Relaxed structures: ScTaO4

Films of ScTaO4 with (100) faces were cut to different thicknesses. Each has the bulk's composition, and bare surfaces. The in-plane lattice was held at the bulk's, and all atoms relaxed.

The (100) surface of ScTaO4 (I-4m2), 3.9 Å film, relaxed in r2SCAN (VASP):
12
Lattice="3.933 0 0 0 10.2756 0 0 0 14.9614" pbc="T T F"
O 0 9.555 5.873
O 1.967 6.997 6.407
O 1.967 3.547 6.64
Sc 0 7.616 6.566
Ta 1.967 5.192 7.426
O 0 5.627 7.383
Ta 0 0.054 7.535
O 1.967 0.49 7.578
O 0 8.685 8.322
Sc 1.967 2.478 8.395
O 0 1.859 8.554
O 1.967 4.417 9.088

The (100) surface of ScTaO4 (I-4m2), 3.9 Å film, relaxed in PBEsol (VASP):
12
Lattice="3.9247 0 0 0 10.2183 0 0 0 14.9614" pbc="T T F"
O 0 9.499 5.874
O 1.962 6.964 6.407
O 1.962 3.517 6.642
Sc 0 7.576 6.57
Ta 1.962 5.167 7.424
O 0 5.595 7.387
Ta 0 0.058 7.538
O 1.962 0.486 7.575
O 0 8.626 8.32
Sc 1.962 2.467 8.391
O 0 1.854 8.555
O 1.962 4.39 9.087

The (100) surface of ScTaO4 (I-4m2), 5.9 Å film, relaxed in r2SCAN (VASP):
18
Lattice="3.933 0 0 0 10.2756 0 0 0 16.9228" pbc="T T F"
O 1.967 7.137 5.963
O 0 5.434 6.338
Sc 0 7.789 6.45
Ta 1.967 5.241 6.649
O 0 9.692 6.566
O 1.967 3.408 6.749
O 1.967 0.16 8.461
O 0 1.792 8.461
Sc 1.967 2.273 8.461
O 1.967 5.668 8.461
O 0 7.953 8.461
Ta 0 10.078 8.461
O 1.967 3.408 10.174
Ta 1.967 5.241 10.274
O 0 9.692 10.357
Sc 0 7.789 10.473
O 0 5.434 10.585
O 1.967 7.137 10.96

The (100) surface of ScTaO4 (I-4m2), 5.9 Å film, relaxed in PBEsol (VASP):
18
Lattice="3.9247 0 0 0 10.2183 0 0 0 16.9228" pbc="T T F"
O 1.962 7.108 5.976
O 0 5.395 6.328
Sc 0 7.747 6.462
O 0 9.639 6.565
Ta 1.962 5.213 6.651
O 1.962 3.376 6.754
O 1.962 0.158 8.461
O 0 1.79 8.461
Sc 1.962 2.263 8.461
O 1.962 5.642 8.461
O 0 7.903 8.461
Ta 0 10.024 8.461
O 1.962 3.376 10.169
Ta 1.962 5.213 10.272
O 0 9.639 10.358
Sc 0 7.747 10.46
O 0 5.395 10.595
O 1.962 7.108 10.947

The (100) surface of ScTaO4 (I-4m2), 7.8 Å film, relaxed in r2SCAN (VASP):
24
Lattice="3.933 0 0 0 10.2756 0 0 0 18.8843" pbc="T T F"
O 1.967 7.085 6.101
O 0 9.723 6.318
O 1.967 3.419 6.467
Sc 0 7.709 6.451
O 0 5.54 6.734
Ta 1.967 5.183 6.89
Ta 0 10.242 8.085
O 1.967 0.32 8.246
O 0 1.96 8.294
Sc 1.967 2.547 8.426
O 0 8.223 8.401
O 1.967 4.84 8.696
O 0 9.978 10.188
O 1.967 3.085 10.483
Sc 0 7.684 10.459
O 0 5.458 10.638
O 1.967 7.098 10.591
Ta 1.967 5.104 10.799
Ta 0 0.045 11.994
O 1.967 0.402 12.15
Sc 1.967 2.571 12.433
O 0 8.556 12.417
O 1.967 4.586 12.567
O 0 1.947 12.784

The (100) surface of ScTaO4 (I-4m2), 7.8 Å film, relaxed in PBEsol (VASP):
24
Lattice="3.9247 0 0 0 10.2183 0 0 0 18.8843" pbc="T T F"
O 1.962 7.047 6.111
O 0 9.662 6.308
O 1.962 3.387 6.486
Sc 0 7.665 6.462
O 0 5.504 6.75
Ta 1.962 5.158 6.907
Ta 0 10.188 8.078
O 1.962 0.324 8.232
O 0 1.959 8.299
Sc 1.962 2.534 8.43
O 0 8.176 8.399
O 1.962 4.815 8.713
O 0 9.925 10.171
O 1.962 3.067 10.485
Sc 0 7.643 10.454
O 1.962 7.068 10.586
O 0 5.433 10.652
Ta 1.962 5.079 10.806
Ta 0 0.049 11.978
O 1.962 0.395 12.134
Sc 1.962 2.556 12.423
O 0 8.496 12.398
O 1.962 4.553 12.576
O 0 1.938 12.774
